Relaxed structures: Mn4CoNi15

In Mn4CoNi15, every Ni atom was replaced by Fe or Pd. Each began in the structure of Mn4CoNi15, and the atoms and the lattice relaxed within its symmetry.

Mn4CoNi15 (P4/mmm), spin-polarized, relaxed in PBEsol (Quantum ESPRESSO):
{"group": "P4/mmm", "cell": {"a": 3.5, "c": 17.491}, "sites": [["Co", "1a", 0, 0, 0], ["Mn", "2g", 0, 0, 0.1999], ["Mn", "2g", 0, 0, 0.4], ["Ni", "1c", 0.5, 0.5, 0], ["Ni", "2e", 0, 0.5, 0.5], ["Ni", "2h", 0.5, 0.5, 0.1983], ["Ni", "2h", 0.5, 0.5, 0.3996], ["Ni", "4i", 0, 0.5, 0.0973], ["Ni", "4i", 0, 0.5, 0.2995]]}

Mn4CoPd15 (P4/mmm), held on the lattice of Mn4CoNi15, spin-polarized, relaxed in PBEsol (Quantum ESPRESSO):
{"group": "P4/mmm", "cell": {"a": 3.5, "c": 17.49}, "sites": [["Co", "1a", 0, 0, 0], ["Mn", "2g", 0, 0, 0.1995], ["Mn", "2g", 0, 0, 0.3998], ["Pd", "1c", 0.5, 0.5, 0], ["Pd", "2e", 0, 0.5, 0.5], ["Pd", "2h", 0.5, 0.5, 0.1991], ["Pd", "2h", 0.5, 0.5, 0.3997], ["Pd", "4i", 0, 0.5, 0.0988], ["Pd", "4i", 0, 0.5, 0.2995]]}
